HfPd4In3 (R-3m)

HfPd4In3 was derived from HfPd4Al3 (R-3m) by replacing Al by In.

r2SCAN: meta-GGA DFT (VASP), gave the structure
PBEsol: plane-wave DFT (VASP), relaxed for itself
PET-OMAD-S: machine-learned potential, relaxed for itself

Computing times, on virtual CPUs of a shared Intel Xeon server
Method | k-points | One run
r2SCAN (VASP) | 9×9×9 | 4.9 min on 2 CPUs
PBEsol (VASP) | 9×9×9 | 3.3 min on 1 CPU
PET-OMAD-S | n/a | under 1 s on 1 CPU
One run is the wall time to compute the 8-atom cell from scratch, at fixed geometry with those k-points, plus any analysis of its bands, orbitals and charges, which differs between methods.

Optical values are for the mean permittivity over polarisations, from direct transitions, broadened by 0.1 eV or more, and lack excitons, local fields and phonons. They have a k-mesh of their own (14×14×14), which can leave them a few per cent off. Free electrons have Gaussian fillings of 0.2 eV here, and an assumed damping of 0.1 eV. In tests on known metals, the reflectance of orange or red light was typically 5 points off, but up to 30 in coloured ones such as copper and gold. In tests on known crystals, the index and extinction at 193 nm were typically 0.1 off, and at times 0.6. The density of states is a broadened average over interpolated bands, and can be 20% or more from the value at the Fermi level itself.

The crystal is trigonal (R-3m). Its primitive cell in JSON:
{"lattice_angstrom": [[-4.6403, 0.0, 0.0], [-2.3202, -4.0186, 0.0], [2.3202, 1.3395, 7.5417]], "species": ["In", "In", "In", "Pd", "Pd", "Pd", "Pd", "Hf"], "fractional": [[0.5, 0.5, 0.5], [0.2504, 0.2504, 0.7511], [0.7496, 0.7496, 0.2489], [0.1231, 0.1231, 0.3694], [0.8769, 0.8769, 0.6306], [0.3726, 0.3726, 0.1177], [0.6274, 0.6274, 0.8823], [0.0, 0.0, 0.0]]}

Property | r2SCAN | PBEsol | PET-OMAD-S
Formation energy (eV/atom) | −0.631 | −0.604 | −0.611
Volume per atom (Å³) | 17.58 | 17.21 | 17.22
Reflectance at 589 nm (%) | 50.6 | 51.8 | n/a
Refractive index at 589 nm | 2.83 | 2.87 | n/a
Extinction coefficient at 193 nm | 2.19 | 2.27 | n/a
Bulk modulus (GPa) | n/a | n/a | 135
Density of states at E_F (states/eV per atom) | 0.46 | 0.47 | n/a
Highest phonon at Γ (cm⁻¹) | n/a | 159 | 155

It has no band gap in r2SCAN.

At 0 K, PBEsol finds no imaginary vibration at the zone centre.